Crystal record: Sr3Mg2Ag2P4 (P-3m1)

This crystal was built from Sr3Mg2Cu2As4 (P-3m1) by replacing Cu by Ag, then replacing As by P.

How was it computed?
The geometry is from r2SCAN (VASP, 450 eV cutoff) under symmetry constraints. Single-point runs followed with the hybrid HSE06 (VASP). Values from PBEsol (VASP) follow a separate relaxation.

Computing times, on virtual CPUs of a shared Intel Xeon server
Method | k-points | One run
r2SCAN (VASP) | 8×8×2 | 5.7 min on 1 CPU
PBEsol (VASP) | 8×8×2 | 2.2 min on 1 CPU
TASK (VASP) | 8×8×2 | 4.1 min on 1 CPU
HSE06 (VASP) | 4×4×1 | 2.4 min on 8 CPUs
One run is the wall time to compute the 11-atom cell from scratch, at fixed geometry with those k-points, plus any analysis of its bands, orbitals and charges, which differs between methods.

The formation energy's elemental references include orthorhombic P.

Where are the atoms?
The crystal is trigonal (P-3m1). Its primitive cell in JSON:
{"lattice_angstrom": [[4.3612, 0.0, 0.0], [-2.1806, 3.777, 0.0], [0.0, 0.0, 15.5885]], "species": ["Mg", "Mg", "Ag", "Ag", "P", "P", "P", "P", "Sr", "Sr", "Sr"], "fractional": [[0.3333, 0.6667, 0.4403], [0.6667, 0.3333, 0.5597], [0.3333, 0.6667, 0.8652], [0.6667, 0.3333, 0.1348], [0.3333, 0.6667, 0.1346], [0.6667, 0.3333, 0.8654], [0.3333, 0.6667, 0.6082], [0.6667, 0.3333, 0.3918], [0.0, 0.0, 0.0], [0.0, 0.0, 0.269], [0.0, 0.0, 0.731]]}

What does the calculation predict?
Band gap (eV): r2SCAN gives 0.53, HSE06 gives 0.88, PBEsol gives 0.20
Formation energy (eV/atom): r2SCAN gives −1.005, PBEsol gives −0.875
Volume per atom (Å³): r2SCAN gives 23.34, PBEsol gives 22.70
Bulk modulus (GPa): r2SCAN gives 61, PBEsol gives 61

In r2SCAN the gap is indirect; the valence edge is mainly P p and Ag d.

What is known of its stability?
At 0 K, PBEsol finds no imaginary vibration at the zone centre.